Crystal record: Al6P3AsSb2 (P3m1)

This crystal was built from Ga6P3AsSb2 (P3m1; itself made from GaP by substitution) by replacing Ga by Al.

Method
Structure relaxed by r2SCAN in our DFT code. Also run on that structure: the hybrid HSE06 (VASP).

Computing times, on virtual CPUs of a shared AMD EPYC server
Method | k-points | One run
r2SCAN (our DFT code) | 7×7×1 | 37 s on 1 CPU
r2SCAN+SOC (our DFT code) | 7×7×1 | 83 s on 1 CPU
HSE06 (VASP) | 4×4×1 | not given
r2SCAN0 (VASP) | 4×4×1 | not given
One run is the wall time to compute the 12-atom cell from scratch, at fixed geometry with those k-points, plus any analysis of its bands, orbitals and charges, which differs between methods.

Spin-orbit coupling is left out of the properties listed below, though the crystal holds Sb. The formation energy's elemental references include orthorhombic P. For the thermal conductivity, force constants were fitted to randomly displaced supercells, with k-meshes of their own, for the phonons' Boltzmann equation with three-phonon, four-phonon and isotope scattering. The crystal is perfect, ordered and at its 0 K volume, and conduction and scattering by electrons are left out. With r2SCAN or PBEsol, half of about 90 measured crystals came within a fifth and nine in ten within a factor of 2, not counting the softest and most anharmonic, for which no value is given. A random alloy can conduct several times less than an ordered one, and tens of times less if its masses differ widely. A learned potential lacks long-range dipole forces, and is typically 10 to 25% from DFT.

Structure
Trigonal, P3m1 (No. 156), with a = 4.056 Å, c = 19.959 Å
P 1b (1/3, 2/3, 0.3037), 1c (2/3, 1/3, 0.4585), 1a (0, 0, 0.6136)
Al 1a (0, 0, 0.9985), 1b (1/3, 2/3, 0.1849), 1c (2/3, 1/3, 0.3394), 1a (0, 0, 0.4945), 1b (1/3, 2/3, 0.6492), 1c (2/3, 1/3, 0.8355)
As 1c (2/3, 1/3, 0.9586)
Sb 1a (0, 0, 0.1314), 1b (1/3, 2/3, 0.7822)

Properties
Band gap (eV): r2SCAN gives 0.60, HSE06 gives 0.92
Formation energy (eV/atom): r2SCAN gives −0.496
Volume per atom (Å³): r2SCAN gives 23.70
Mean lattice thermal conductivity at 300 K (W/(m K)): r2SCAN gives 30.7

In r2SCAN the gap is indirect; the valence edge is mainly Sb p. GAM in the program VASP disagrees on the formation energy, giving 0.235 eV/atom. r2SCAN0 typically makes a semiconductor's gap 0.7 eV too wide. The hybrid r2SCAN0 in the program VASP disagrees on the band gap, giving 1.75 eV.

Stability
At 0 K, r2SCAN finds no imaginary vibration at the zone centre.